Relaxed structures: CaYCo2Ge2

In CaYCo2Ge2, a fraction x of the Y atoms was replaced by Lu. Every composition used one cell of 12 atoms with 2 of these sites, and the atoms and the lattice relaxed.

CaYCo2Ge2 (C2/m), relaxed in PBEsol (our DFT code):
{"group": "C2/m", "cell": {"a": 7.058, "b": 4.079, "c": 7.567, "beta": 90.01}, "sites": [["Ca", "2a", 0, 0, 0], ["Co", "4i", 0.1671, 0.5, 0.2796], ["Ge", "4i", 0.1668, 0.5, 0.7375], ["Y", "2c", 0, 0, 0.5]]}

CaYCo2Ge2 (C2/m), relaxed in N12 (VASP):
{"group": "C2/m", "cell": {"a": 7.155, "b": 4.126, "c": 7.214, "beta": 90.0}, "sites": [["Ca", "2a", 0, 0, 0], ["Co", "4i", 0.1667, 0.5, 0.7192], ["Ge", "4i", 0.1671, 0.5, 0.2637], ["Y", "2c", 0, 0, 0.5]]}

CaYCo2Ge2 (C2/m), relaxed in HSE06 (our DFT code):
{"group": "C2/m", "cell": {"a": 7.109, "b": 4.096, "c": 7.661, "beta": 90.02}, "sites": [["Ca", "2a", 0, 0, 0], ["Co", "4i", 0.1669, 0.5, 0.2859], ["Ge", "4i", 0.1672, 0.5, 0.7322], ["Y", "2c", 0, 0, 0.5]]}

Ca2YLuCo4Ge4 (C2/m), unstable to distortion according to a learned potential, relaxed in N12 (VASP):
{"group": "C2/m", "cell": {"a": 15.853, "b": 4.143, "c": 7.189, "beta": 116.97}, "sites": [["Ca", "4i", 0.2498, 0, 0.2516], ["Co", "4i", 0.1041, 0.5, 0.938], ["Co", "4i", 0.1052, 0, 0.4377], ["Ge", "4i", 0.1138, 0.5, 0.2789], ["Ge", "4i", 0.116, 0, 0.7847], ["Lu", "2a", 0, 0, 0], ["Y", "2d", 0, 0.5, 0.5]]}

Ca2YLuCo4Ge4 (C2/m), unstable to distortion according to a learned potential, relaxed in r2SCAN (our DFT code):
{"group": "C2/m", "cell": {"a": 16.754, "b": 4.096, "c": 7.099, "beta": 115.07}, "sites": [["Ca", "4i", 0.2498, 0, 0.2483], ["Co", "4i", 0.1048, 0.5, 0.2712], ["Co", "4i", 0.1072, 0, 0.7748], ["Ge", "4i", 0.1141, 0.5, 0.9494], ["Ge", "4i", 0.1168, 0, 0.4479], ["Lu", "2a", 0, 0, 0], ["Y", "2d", 0, 0.5, 0.5]]}

Ca2YLuCo4Ge4 (C2/m), unstable to distortion according to a learned potential, relaxed in HSE06 (our DFT code):
{"group": "C2/m", "cell": {"a": 16.657, "b": 4.105, "c": 7.125, "beta": 115.3}, "sites": [["Ca", "4i", 0.25, 0, 0.2486], ["Co", "4i", 0.1022, 0.5, 0.2688], ["Co", "4i", 0.1052, 0, 0.7719], ["Ge", "4i", 0.1121, 0.5, 0.9467], ["Ge", "4i", 0.1149, 0, 0.446], ["Lu", "2a", 0, 0, 0], ["Y", "2d", 0, 0.5, 0.5]]}

CaLuCo2Ge2 (C2/m), relaxed in PBEsol (our DFT code):
{"group": "C2/m", "cell": {"a": 7.183, "b": 4.14, "c": 7.057, "beta": 90.0}, "sites": [["Ca", "2a", 0, 0, 0], ["Co", "4i", 0.1667, 0.5, 0.3066], ["Ge", "4i", 0.1668, 0.5, 0.7202], ["Lu", "2c", 0, 0, 0.5]]}

CaLuCo2Ge2 (C2/m), relaxed in N12 (VASP):
{"group": "C2/m", "cell": {"a": 7.209, "b": 4.154, "c": 6.949, "beta": 90.0}, "sites": [["Ca", "2a", 0, 0, 0], ["Co", "4i", 0.1667, 0.5, 0.7008], ["Ge", "4i", 0.1667, 0.5, 0.2755], ["Lu", "2c", 0, 0, 0.5]]}

CaLuCo2Ge2 (C2/m), relaxed in r2SCAN (our DFT code):
{"group": "C2/m", "cell": {"a": 7.171, "b": 4.133, "c": 7.284, "beta": 90.0}, "sites": [["Ca", "2a", 0, 0, 0], ["Co", "4i", 0.1668, 0.5, 0.3031], ["Ge", "4i", 0.1669, 0.5, 0.7212], ["Lu", "2c", 0, 0, 0.5]]}
